Relaxed structures: Au4Cu3In

One point defect at a time was put into Au4Cu3In: Cu vacancy (next to 8 Au and 4 Cu); Au-on-In antisite. The perfect cell has 32 atoms. Its lattice was held, and the atoms relaxed.

Au4Cu3In (C2/m), relaxed in r2SCAN+SOC:
{"group": "C2/m", "cell": {"a": 5.85, "b": 5.85, "c": 7.866, "beta": 111.83}, "sites": [["Au", "8j", 0.1167, 0.25, 0.7334], ["Cu", "2a", 0, 0, 0], ["Cu", "4i", 0.249, 0, 0.4978], ["In", "2b", 0, 0.5, 0]]}

A neutral Cu vacancy (next to 8 Au and 4 Cu) in Au4Cu3In (C2/m), 32-atom cell, relaxed in r2SCAN:
31
Lattice="2.1036 2.1036 7.1054 -8.4142 0 0 0 -8.4142 0" pbc="T T T"
In -2.148 -6.268 0.006
Cu -4.218 -4.218 0.023
In -6.268 -2.148 0.006
In -2.145 -2.145 0.04
Au 0.009 -6.287 1.844
Au -6.287 0.009 1.844
Au 0.013 -2.125 1.856
Au -2.125 0.013 1.856
Au -4.218 -6.242 2.004
Au -6.242 -4.218 2.004
Au -2.171 -4.215 2.006
Au -4.215 -2.171 2.006
Cu 0.009 -4.224 3.537
Cu -2.047 -2.047 3.538
Cu -4.224 0.009 3.537
Cu 0.016 0.016 3.522
Cu -6.373 -6.373 3.594
Cu -2.045 -6.363 3.569
Cu -6.363 -2.045 3.569
Au -2.148 -4.203 5.105
Au -4.203 -2.148 5.105
Au -4.21 -6.272 5.15
Au -6.272 -4.21 5.15
Au -0.008 -2.112 5.212
Au -2.112 -0.008 5.212
Au -0.005 -6.303 5.275
Au -6.303 -0.005 5.275
Cu -6.293 -6.293 7.094
Cu -2.124 -6.289 7.062
In -4.168 -4.168 7.084
Cu -6.289 -2.124 7.062

A neutral Cu vacancy (next to 8 Au and 4 Cu) in Au4Cu3In (C2/m), 32-atom cell, relaxed in PBEsol (doubtful: it relaxed to a cell whose proportions differ from the given one's by over 8%):
31
Lattice="2.0427 2.0427 7.3701 -8.1707 0 0 0 -8.1707 0" pbc="T T T"
In -2.081 -6.092 0.008
Cu -4.093 -4.093 0.027
In -6.092 -2.081 0.008
In -2.08 -2.08 0.041
Au 0.007 -6.109 1.912
Au 0.008 -2.062 1.923
Au -6.109 0.007 1.912
Au -2.062 0.008 1.923
Au -4.094 -6.079 2.046
Au -6.079 -4.094 2.046
Au -2.096 -4.092 2.071
Au -4.092 -2.096 2.071
Cu -6.182 -6.182 3.716
Cu -1.991 -6.185 3.699
Cu 0.014 -4.097 3.671
Cu -6.185 -1.991 3.699
Cu -1.984 -1.984 3.682
Cu -4.097 0.014 3.671
Cu 0.01 0.01 3.659
Au -2.077 -4.083 5.308
Au -4.083 -2.077 5.308
Au -4.087 -6.096 5.355
Au -6.096 -4.087 5.355
Au -0.003 -2.052 5.426
Au -2.052 -0.003 5.426
Au -0.001 -6.121 5.463
Au -6.121 -0.001 5.463
Cu -2.057 -6.11 7.331
In -4.052 -4.052 7.344
Cu -6.11 -2.057 7.331
Cu -6.115 -6.115 7.356

A neutral Cu vacancy (next to 8 Au and 4 Cu) in Au4Cu3In (C2/m), 32-atom cell, relaxed in r2SCAN+SOC:
31
Lattice="2.0682 2.0682 7.3017 -8.273 0 0 0 -8.273 0" pbc="T T T"
In -2.107 -6.168 0.008
Cu -4.144 -4.144 0.033
In -6.168 -2.107 0.008
In -2.106 -2.106 0.041
Au 0.007 -6.183 1.893
Au 0.009 -2.089 1.907
Au -6.183 0.007 1.893
Au -2.089 0.009 1.907
Au -4.146 -6.149 2.034
Au -6.149 -4.146 2.034
Au -2.128 -4.143 2.059
Au -4.143 -2.128 2.059
Cu 0.013 -4.148 3.635
Cu -2.01 -2.01 3.649
Cu -4.148 0.013 3.635
Cu 0.012 0.012 3.622
Cu -6.261 -6.261 3.683
Cu -2.016 -6.261 3.667
Cu -6.261 -2.016 3.667
Au -4.139 -6.17 5.299
Au -6.17 -4.139 5.299
Au -2.106 -4.134 5.254
Au -4.134 -2.106 5.254
Au -0.001 -6.197 5.413
Au -0.005 -2.077 5.373
Au -6.197 -0.001 5.413
Au -2.077 -0.005 5.373
Cu -6.192 -6.192 7.29
Cu -2.083 -6.185 7.257
In -4.103 -4.103 7.274
Cu -6.185 -2.083 7.257

A neutral Au-on-In antisite in Au4Cu3In (C2/m), 32-atom cell, relaxed in r2SCAN:
{"group": "C2/m", "cell": {"a": 11.9, "b": 11.9, "c": 7.703, "beta": 112.72}, "sites": [["Au", "2b", 0, 0.5, 0], ["Au", "8j", 0.0576, 0.375, 0.7316], ["Au", "8j", 0.0583, 0.1247, 0.7331], ["Au", "8j", 0.1913, 0.1252, 0.2669], ["Au", "8j", 0.1918, 0.3753, 0.2681], ["Cu", "4g", 0, 0.2547, 0], ["Cu", "4i", 0.1252, 0.5, 0.5017], ["Cu", "4i", 0.1256, 0, 0.5015], ["Cu", "4i", 0.2449, 0.5, 0.9988], ["Cu", "8j", 0.1248, 0.2502, 0.4992], ["In", "2a", 0, 0, 0], ["In", "4e", 0.25, 0.25, 0]]}

A neutral Au-on-In antisite in Au4Cu3In (C2/m), 32-atom cell, relaxed in PBEsol (doubtful: it relaxed to a cell whose proportions differ from the given one's by over 8%):
{"group": "C2/m", "cell": {"a": 11.555, "b": 11.555, "c": 7.916, "beta": 111.4}, "sites": [["Au", "2b", 0, 0.5, 0], ["Au", "8j", 0.0577, 0.3752, 0.7331], ["Au", "8j", 0.0585, 0.1249, 0.7343], ["Au", "8j", 0.1912, 0.1252, 0.2653], ["Au", "8j", 0.1913, 0.3755, 0.2663], ["Cu", "4g", 0, 0.2547, 0], ["Cu", "4i", 0.1252, 0.5, 0.5016], ["Cu", "4i", 0.1256, 0, 0.5012], ["Cu", "4i", 0.2447, 0.5, 0.9985], ["Cu", "8j", 0.125, 0.2502, 0.4996], ["In", "2a", 0, 0, 0], ["In", "4e", 0.25, 0.25, 0]]}

A neutral Au-on-In antisite in Au4Cu3In (C2/m), 32-atom cell, relaxed in r2SCAN+SOC:
{"group": "C2/m", "cell": {"a": 11.7, "b": 11.7, "c": 7.866, "beta": 111.83}, "sites": [["Au", "2b", 0, 0.5, 0], ["Au", "8j", 0.0577, 0.3752, 0.7323], ["Au", "8j", 0.0585, 0.1248, 0.7342], ["Au", "8j", 0.1912, 0.1252, 0.2658], ["Au", "8j", 0.1915, 0.3754, 0.2672], ["Cu", "4g", 0, 0.2549, 0], ["Cu", "4i", 0.1254, 0.5, 0.5017], ["Cu", "4i", 0.1255, 0, 0.5013], ["Cu", "4i", 0.2445, 0.5, 0.9985], ["Cu", "8j", 0.1248, 0.25, 0.4994], ["In", "2a", 0, 0, 0], ["In", "4e", 0.25, 0.25, 0]]}
